Computed properties of AgAu2CoIn2 (P3m1)

AgAu2CoIn2 was derived from NiAu2CuIn2 (P3m1; itself made from Cu2In by substitution) by replacing Ni by Ag, then replacing Cu by Co.

r2SCAN: meta-GGA DFT (VASP), gave the structure
PBEsol: plane-wave DFT (VASP), relaxed for itself
RPA@r2SCAN: random-phase approximation (VASP), at the r2SCAN geometry

Computing times, on virtual CPUs of a shared Intel Xeon server
Method | k-points | One run
r2SCAN (VASP) | 9×9×7 | not given
PBEsol (VASP) | 9×9×7 | not given
TM (VASP) | 9×9×7 | not given
RPA@r2SCAN (VASP) | n/a | not given
PBEsol+DMFT (w2dynamics) | 10×10×8 | 9.2 min on 6 CPUs
One run is the wall time to compute the 6-atom cell from scratch, at fixed geometry with those k-points, plus any analysis of its bands, orbitals and charges, which differs between methods. The RPA's time for a cell covers about twenty starts of its program, on the primitive cell and several k-meshes, which count as one run. DMFT's k-points and times are for primitive cells, which can have fewer atoms, and one run covers its bands and all the iterations of its loop.

A machine-learned potential finds that this structure, once disturbed, distorts and gains at least 24 meV per atom. The properties listed below are for a state with no moment on Co. The RPA's numerical error is about 5 meV per atom in a crystal with a clear gap and 15 in one without, or at times three times that, so it doesn't resolve smaller differences. Its formation energies count from magnetic elements whose own energies can be 0.1 to 0.2 eV per atom off. The density of states is a broadened average over interpolated bands, and can be 20% or more from the value at the Fermi level itself.

Method | Formation energy (eV/atom) | Volume per atom (Å³) | Density of states at E_F (states/eV per atom)
r2SCAN | 0.114 | 17.37 | 0.54
PBEsol | 0.053 | 16.93 | 0.57
RPA@r2SCAN | 0.040 | n/a | n/a

It has no band gap in r2SCAN, and the states at the Fermi level are mainly Co d. Dynamical mean-field theory (PBEsol+DMFT in w2dynamics; U = 7.3 eV and J = 0.88 eV on Co d) describes the paramagnet at 600 K. Such results depend on U and J. The paramagnet is a Fermi liquid. It has a mass enhancement of 2.2 and unscreened d moments of up to 0.9 μB.

At 0 K, the machine-learned potential MACE-MPA-0 finds almost no stiffness against one strain. In r2SCAN it is unstable against its elements.

{"space_group": "P3m1 (No. 156)", "abc_angstrom": [4.559, 4.559, 5.789], "angles": [90, 90, 120], "sites": [["Ag", "1b", 0.3333, 0.6667, 0.8192], ["Co", "1a", 0, 0, 0.4995], ["In", "1c", 0.6667, 0.3333, 0.6714], ["In", "1b", 0.3333, 0.6667, 0.3339], ["Au", "1a", 0, 0, 0.9912], ["Au", "1c", 0.6667, 0.3333, 0.1848]]}